Relaxed structures: Mn2Co4SiGe

In Mn2Co4SiGe, every Si atom was replaced by Al or Sb. Each began in the structure of Mn2Co4SiGe, and the atoms and the lattice relaxed within its symmetry.

Mn2Co4AlGe (P4/mmm), spin-polarized, relaxed in PBEsol (VASP):
{"group": "P4/mmm", "cell": {"a": 3.987, "c": 5.639}, "sites": [["Al", "1c", 0.5, 0.5, 0], ["Co", "4i", 0, 0.5, 0.2525], ["Ge", "1b", 0, 0, 0.5], ["Mn", "1a", 0, 0, 0], ["Mn", "1d", 0.5, 0.5, 0.5]]}

Mn2Co4GeSb (P4/mmm), spin-polarized, relaxed in r2SCAN (VASP):
{"group": "P4/mmm", "cell": {"a": 4.117, "c": 5.852}, "sites": [["Co", "4i", 0, 0.5, 0.261], ["Ge", "1b", 0, 0, 0.5], ["Mn", "1a", 0, 0, 0], ["Mn", "1d", 0.5, 0.5, 0.5], ["Sb", "1c", 0.5, 0.5, 0]]}
